Relaxed structures: Ba2ZnGa3Al4

One point defect at a time was put into Ba2ZnGa3Al4: Al vacancy (site 2 of 3); Al-on-Ga antisite (4-fold site). The perfect cell has 30 atoms. Its lattice was held, and the atoms relaxed.

Ba2ZnGa3Al4 (P-4m2), relaxed in r2SCAN:
{"group": "P-4m2", "cell": {"a": 4.512, "c": 11.063}, "sites": [["Al", "1c", 0.5, 0.5, 0.5], ["Al", "1d", 0, 0, 0.5], ["Al", "2g", 0, 0.5, 0.8746], ["Ba", "2g", 0, 0.5, 0.2478], ["Ga", "1b", 0.5, 0.5, 0], ["Ga", "2g", 0, 0.5, 0.6325], ["Zn", "1a", 0, 0, 0]]}

Ba2ZnGa3Al4 (P-4m2), relaxed in PBEsol:
{"group": "P-4m2", "cell": {"a": 4.474, "c": 10.916}, "sites": [["Al", "1c", 0.5, 0.5, 0.5], ["Al", "1d", 0, 0, 0.5], ["Al", "2g", 0, 0.5, 0.874], ["Ba", "2g", 0, 0.5, 0.2484], ["Ga", "1b", 0.5, 0.5, 0], ["Ga", "2g", 0, 0.5, 0.6332], ["Zn", "1a", 0, 0, 0]]}

A neutral Al vacancy (site 2 of 3) in Ba2ZnGa3Al4 (P-4m2), 30-atom cell, relaxed in r2SCAN:
{"group": "C222", "cell": {"a": 6.381, "b": 19.143, "c": 11.063}, "sites": [["Al", "2c", 0, 0.5, 0.5], ["Al", "4h", 0, 0.1677, 0.5], ["Al", "4h", 0, 0.3282, 0.5], ["Al", "4k", 0.25, 0.25, 0.8781], ["Al", "8l", 0.2491, 0.4176, 0.1295], ["Ba", "4k", 0.25, 0.25, 0.2428], ["Ba", "8l", 0.2459, 0.0825, 0.7455], ["Ga", "2b", 0, 0.5, 0], ["Ga", "4g", 0, 0.1634, 0], ["Ga", "4k", 0.25, 0.25, 0.6361], ["Ga", "8l", 0.2382, 0.4122, 0.3726], ["Zn", "2a", 0, 0, 0], ["Zn", "4g", 0, 0.3362, 0]]}

A neutral Al vacancy (site 2 of 3) in Ba2ZnGa3Al4 (P-4m2), 30-atom cell, relaxed in PBEsol:
{"group": "C222", "cell": {"a": 6.328, "b": 18.984, "c": 10.916}, "sites": [["Al", "2c", 0, 0.5, 0.5], ["Al", "4h", 0, 0.1682, 0.5], ["Al", "4h", 0, 0.3287, 0.5], ["Al", "4k", 0.25, 0.25, 0.8786], ["Al", "8l", 0.25, 0.0819, 0.1315], ["Ba", "4k", 0.25, 0.25, 0.2429], ["Ba", "8l", 0.2475, 0.083, 0.7456], ["Ga", "2b", 0, 0.5, 0], ["Ga", "4g", 0, 0.1627, 0], ["Ga", "4k", 0.25, 0.25, 0.6377], ["Ga", "8l", 0.2433, 0.4136, 0.3732], ["Zn", "2a", 0, 0, 0], ["Zn", "4g", 0, 0.337, 0]]}

A neutral Al-on-Ga antisite (4-fold site) in Ba2ZnGa3Al4 (P-4m2), 30-atom cell, relaxed in r2SCAN:
{"group": "C222", "cell": {"a": 6.381, "b": 19.143, "c": 11.063}, "sites": [["Al", "2a", 0, 0, 0], ["Al", "2c", 0, 0.5, 0.5], ["Al", "2d", 0, 0, 0.5], ["Al", "4h", 0, 0.1677, 0.5], ["Al", "4h", 0, 0.3323, 0.5], ["Al", "4k", 0.25, 0.25, 0.1223], ["Al", "8l", 0.247, 0.4167, 0.8712], ["Ba", "4k", 0.25, 0.25, 0.7541], ["Ba", "8l", 0.2496, 0.0837, 0.2502], ["Ga", "4g", 0, 0.3349, 0], ["Ga", "4k", 0.25, 0.25, 0.3658], ["Ga", "8l", 0.2495, 0.4162, 0.631], ["Zn", "2b", 0, 0.5, 0], ["Zn", "4g", 0, 0.1629, 0]]}

A neutral Al-on-Ga antisite (4-fold site) in Ba2ZnGa3Al4 (P-4m2), 30-atom cell, relaxed in PBEsol:
{"group": "C222", "cell": {"a": 6.328, "b": 18.984, "c": 10.916}, "sites": [["Al", "2a", 0, 0, 0], ["Al", "2c", 0, 0.5, 0.5], ["Al", "2d", 0, 0, 0.5], ["Al", "4h", 0, 0.1678, 0.5], ["Al", "4h", 0, 0.3322, 0.5], ["Al", "4k", 0.25, 0.25, 0.1225], ["Al", "8l", 0.2466, 0.4167, 0.8703], ["Ba", "4k", 0.25, 0.25, 0.7537], ["Ba", "8l", 0.2495, 0.0837, 0.2508], ["Ga", "4g", 0, 0.3351, 0], ["Ga", "4k", 0.25, 0.25, 0.3647], ["Ga", "8l", 0.2496, 0.4162, 0.6313], ["Zn", "2b", 0, 0.5, 0], ["Zn", "4g", 0, 0.1629, 0]]}
